Relaxed structures: YAlN2

Films of YAlN2 with (11-20) faces were cut to different thicknesses. Each has the bulk's composition, and bare surfaces. Indices refer to the conventional cell of the ordered crystal (P3m1). The in-plane lattice was held at the bulk's, and all atoms relaxed.

The (11-20) surface of YAlN2 (P3m1), 3.4 Å film, relaxed in PBEsol (Quantum ESPRESSO):
16
Lattice="10.9128 0 0 0 5.966 0 0 0 14.7212" pbc="T T F"
Y 5.51 4.944 6.325
Y 2.486 2.524 6.609
N 3.482 4.449 6.58
N 6.356 3.011 6.667
N 8.92 4.913 6.836
Al 10.7 5.044 7.045
N 0.75 0.624 7.13
Al 8.065 3.326 7.095
Al 8.065 0.343 7.626
N 0.75 3.607 7.591
Al 10.7 2.061 7.676
N 8.92 1.93 7.885
N 6.356 0.028 8.054
N 3.482 1.466 8.141
Y 2.486 5.507 8.112
Y 5.51 1.961 8.396

The (11-20) surface of YAlN2 (P3m1), 5.2 Å film, relaxed in PBEsol (Quantum ESPRESSO):
24
Lattice="10.9128 0 0 0 5.966 0 0 0 16.4424" pbc="T T F"
Y 2.603 2.917 6.342
Y 5.78 5.017 6.272
N 6.438 2.957 6.394
N 3.606 4.807 6.427
N 0.467 3.173 6.745
N 8.77 4.936 6.711
Al 8.172 3.183 6.846
Al 10.58 4.802 6.912
Al 8.216 0.046 8.221
N 0.319 0.096 8.221
N 3.26 1.964 8.221
N 8.814 1.991 8.221
Y 5.551 2.066 8.221
Al 10.799 2.066 8.221
Y 2.718 5.773 8.221
N 6.306 5.936 8.221
Al 10.58 4.802 9.53
Al 8.172 3.183 9.597
N 0.467 3.173 9.697
N 8.77 4.936 9.732
N 6.438 2.957 10.048
N 3.606 4.807 10.015
Y 2.603 2.917 10.1
Y 5.78 5.017 10.17

The (11-20) surface of YAlN2 (P3m1), 6.9 Å film, relaxed in PBEsol (Quantum ESPRESSO):
32
Lattice="10.9128 0 0 0 5.966 0 0 0 18.1636" pbc="T T F"
Y 5.792 5.019 6.208
Y 2.632 2.916 6.297
N 6.448 2.974 6.346
N 3.626 4.798 6.408
N 8.801 4.897 6.814
N 0.569 3.222 6.933
Al 8.137 3.194 6.947
Al 10.581 4.791 7.097
N 3.334 1.911 8.095
Y 5.586 2.025 8.136
Y 2.632 5.792 8.128
N 6.345 5.928 8.136
Al 8.233 0.047 8.228
Al 10.746 2.058 8.228
N 0.298 0.133 8.258
N 8.781 2 8.257
Al 8.233 3.03 9.936
N 0.298 3.116 9.906
N 8.781 4.983 9.907
Al 10.746 5.041 9.936
Y 2.632 2.809 10.036
N 6.345 2.945 10.028
Y 5.586 5.008 10.028
N 3.334 4.894 10.068
Al 10.581 1.808 11.067
N 0.569 0.239 11.23
Al 8.137 0.211 11.216
N 8.801 1.914 11.349
N 3.626 1.815 11.756
N 6.448 5.957 11.818
Y 2.632 5.899 11.866
Y 5.792 2.036 11.956

The (11-20) surface of YAlN2 (P3m1), 8.6 Å film, relaxed in PBEsol (Quantum ESPRESSO):
40
Lattice="10.9128 0 0 0 5.966 0 0 0 19.8848" pbc="T T F"
Y 5.802 5.012 6.13
Y 2.614 2.899 6.269
N 6.504 2.991 6.302
N 3.632 4.774 6.319
N 8.854 4.901 6.875
N 0.607 3.214 7.032
Al 8.163 3.209 6.981
Al 10.62 4.784 7.186
N 6.328 5.94 8.046
N 3.341 1.915 8.071
Y 5.595 2.04 8.067
Y 2.683 5.787 8.059
Al 8.21 0.051 8.268
N 8.777 1.983 8.291
Al 10.717 2.052 8.331
N 0.333 0.132 8.372
Y 2.51 2.865 9.942
N 6.409 2.921 9.942
Al 8.298 3.003 9.942
N 0.156 3.089 9.942
N 3.41 4.866 9.942
Y 5.686 4.983 9.942
N 8.683 5.055 9.942
Al 10.638 5.079 9.942
N 0.333 0.132 11.513
Al 8.21 0.051 11.617
N 8.777 1.983 11.594
Al 10.717 2.052 11.553
N 3.341 1.915 11.813
Y 5.595 2.04 11.818
Y 2.683 5.787 11.826
N 6.328 5.94 11.838
Al 10.62 4.784 12.699
N 0.607 3.214 12.853
Al 8.163 3.209 12.903
N 8.854 4.901 13.009
Y 2.614 2.899 13.616
N 6.504 2.991 13.583
N 3.632 4.774 13.566
Y 5.802 5.012 13.755
